Relaxed structures: Ti4MoRu3

In Ti4MoRu3, every Ru atom was replaced by Al, Cu or Ir. Each began in the structure of Ti4MoRu3, and the atoms and the lattice relaxed within its symmetry.

Ti4MoRu3 (P4/mmm), relaxed in BEEF-vdW (VASP):
{"group": "P4/mmm", "cell": {"a": 3.095, "c": 12.526}, "sites": [["Mo", "1c", 0.5, 0.5, 0], ["Ru", "1d", 0.5, 0.5, 0.5], ["Ru", "2h", 0.5, 0.5, 0.2548], ["Ti", "2g", 0, 0, 0.1286], ["Ti", "2g", 0, 0, 0.376]]}

Ti4MoAl3 (P4/mmm), unstable to distortion according to a learned potential, relaxed in BEEF-vdW (VASP):
{"group": "P4/mmm", "cell": {"a": 3.287, "c": 11.961}, "sites": [["Al", "1d", 0.5, 0.5, 0.5], ["Al", "2h", 0.5, 0.5, 0.2485], ["Mo", "1c", 0.5, 0.5, 0], ["Ti", "2g", 0, 0, 0.1204], ["Ti", "2g", 0, 0, 0.3776]]}

Ti4MoCu3 (P4/mmm), spin-polarized, relaxed in BEEF-vdW (VASP):
{"group": "P4/mmm", "cell": {"a": 3.161, "c": 12.142}, "sites": [["Cu", "1d", 0.5, 0.5, 0.5], ["Cu", "2h", 0.5, 0.5, 0.2508], ["Mo", "1c", 0.5, 0.5, 0], ["Ti", "2g", 0, 0, 0.123], ["Ti", "2g", 0, 0, 0.3768]]}

Ti4MoIr3 (P4/mmm), relaxed in BEEF-vdW (VASP):
{"group": "P4/mmm", "cell": {"a": 3.154, "c": 12.33}, "sites": [["Ir", "1d", 0.5, 0.5, 0.5], ["Ir", "2h", 0.5, 0.5, 0.2551], ["Mo", "1c", 0.5, 0.5, 0], ["Ti", "2g", 0, 0, 0.1222], ["Ti", "2g", 0, 0, 0.3751]]}

Ti4MoCu3 (P4/mmm), held on the lattice of Ti4MoRu3, spin-polarized, relaxed in PBEsol (our DFT code):
{"group": "P4/mmm", "cell": {"a": 3.055, "c": 12.362}, "sites": [["Cu", "1d", 0.5, 0.5, 0.5], ["Cu", "2h", 0.5, 0.5, 0.2501], ["Mo", "1c", 0.5, 0.5, 0], ["Ti", "2g", 0, 0, 0.123], ["Ti", "2g", 0, 0, 0.3758]]}

Ti4MoCu3 (P4/mmm), held on the lattice of Ti4MoRu3, spin-polarized, relaxed in BEEF-vdW (VASP):
{"group": "P4/mmm", "cell": {"a": 3.095, "c": 12.526}, "sites": [["Cu", "1d", 0.5, 0.5, 0.5], ["Cu", "2h", 0.5, 0.5, 0.2492], ["Mo", "1c", 0.5, 0.5, 0], ["Ti", "2g", 0, 0, 0.1223], ["Ti", "2g", 0, 0, 0.3761]]}
